Crystal record: RuAu5 (C2/m)

RuAu5 was built from RhAu5 (Cm) by replacing Rh by Ru.

Our DFT code relaxed the cell in r2SCAN, with our DFT code's soft PAW datasets, plane waves to 500 eV, Gaussian smearing of 0.1 eV. A copy was also relaxed with the hybrid HSE06 (our DFT code), PBEsol (our DFT code) and the machine-learned potential PET-OMat-S.

Computing times, on virtual CPUs of a shared AMD EPYC server
Method | k-points | One run
r2SCAN (our DFT code) | 13×13×7 | 84 s on 2 CPUs
r2SCAN (VASP) | 13×13×7 | not given
PBEsol (our DFT code) | 13×13×7 | 1.7 min on 1 CPU
HSE06 (our DFT code) | 11×11×6 | 88 s on 12 CPUs
PET-OMat-S | n/a | under 1 s on 1 CPU
One run is the wall time to compute the 6-atom cell from scratch, at fixed geometry with those k-points, plus any analysis of its bands, orbitals and charges, which differs between methods.

HSE06 tends to make a metal's bands too wide and its moments too large, so a GGA is often nearer to measurement. The density of states is a broadened average over interpolated bands, and can be 20% or more from the value at the Fermi level itself.

data_RuAu5
_symmetry_space_group_name_H-M 'C2/m'
_symmetry_Int_Tables_number 12
_cell_length_a 12.51
_cell_length_b 2.79
_cell_length_c 5.975
_cell_angle_alpha 90
_cell_angle_beta 103.87
_cell_angle_gamma 90
loop_
_atom_site_label
_atom_site_fract_x
_atom_site_fract_y
_atom_site_fract_z
Ru1 0 0 0
Au1 0 0 0.5
Au2 0.6657 0 0.3248
Au3 0.3392 0 0.1615

Method | Formation energy (eV/atom) | Volume per atom (Å³) | Bulk modulus (GPa) | Density of states at E_F (states/eV per atom)
r2SCAN | 0.214 | 16.87 | n/a | 0.50
HSE06 | 0.251 | 16.83 | n/a | 0.31
PBEsol | 0.204 | 16.40 | n/a | 0.57
PET-OMat-S | 0.198 | 17.28 | 144 | n/a

It has no band gap in r2SCAN, and the states at the Fermi level are mainly Ru d. It has none in HSE06 either.

At 0 K, PET-OMat-S finds it unstable, with imaginary vibration in a supercell of 12 atoms (down to 32i cm⁻¹). In r2SCAN it is unstable against its elements.